Crystal record: Ag2PuCl6 (C2/m)

This crystal was modelled from K2PuCl6 (C2/m) by replacing K by Ag.

We optimised the atoms and lattice with plane-wave PBEsol in our DFT code, keeping the symmetry. For comparison we relaxed it with the hybrid HSE06 (our DFT code).

Computing times, on virtual CPUs of a shared AMD EPYC server
Method | k-points | One run
PBEsol (our DFT code) | 4×4×4 | 86 s on 1 CPU
r2SCAN (VASP) | 4×4×4 | not given
v2-sregTM (VASP) | 4×4×4 | not given
HSE06 (our DFT code) | 3×3×3 | 3.7 min on 16 CPUs
One run is the wall time to compute the 9-atom cell from scratch, at fixed geometry with those k-points, plus any analysis of its bands, orbitals and charges, which differs between methods. Semilocal runs correct the energies, forces and stresses of HSE06 (our DFT code) for a coarse k-mesh, and a single run's time leaves them out.

An atom moved by 0.8 Å as the cell relaxed, so its bonds may not be those that it was built with. In compounds of U, Np and Pu the orbital moment opposes the spin and is usually the larger, so a spin moment doesn't compare with a measured moment. Spin-orbit coupling is left out of the properties listed below, though it is strong in a 5f shell. Spin-orbit coupling splits 5f bands by about 1 eV, so the gaps, masses and densities of states of a method without it are rough. Energies that count from Pu use its fcc form with parallel spins, and not the stable α phase. PBEsol: Without a Hubbard U, the 5f levels lie too near the Fermi level, and PBEsol's volumes for magnetic 5f compounds are typically 4 to 5% below the measured ones. HSE06: A partly filled 5f shell can settle in one of several states, which need not be the lowest, nor the same in every cell. The HSE06 k-mesh is coarse, which can put its gap about 0.05 eV off. Bulk Ag2PuCl6 was computed with parallel spins. At its relaxed geometry under PBEsol, the lower of two antiparallel starts ends within 15 meV per magnetic atom, so the true order is left open.

The crystal is monoclinic (C2/m). Its primitive cell in extended XYZ format, in Å:
9
Lattice="5.7211 -3.6388 0.4921 5.7211 3.6388 0.4921 -3.3879 0 5.3718" pbc="T T T"
Cl 2.557 0 0.261
Cl 5.497 0 6.095
Cl 2.48 1.77 4.061
Cl 5.575 1.77 2.295
Cl 5.575 -1.77 2.295
Cl 2.48 -1.77 4.061
Ag 0.478 0 3.497
Ag 7.576 0 2.859
Pu 0 0 0

Property | PBEsol | HSE06
Band gap (eV) | 0.20 | 1.99
Formation energy (eV/atom) | −1.191 | n/a
Spin moment per atom (μB) | 0.44 | 0.44
Volume per atom (Å³) | 26.20 | 29.74

The PBEsol gap is so narrow that the bands may be crossed or inverted. LDA+U+SOC in the program VASP has no result, as it failed a test of convergence. r2SCAN in our DFT code has no result, as its electronic state failed the program's own checks.

At 0 K, PBEsol finds almost no stiffness against one strain.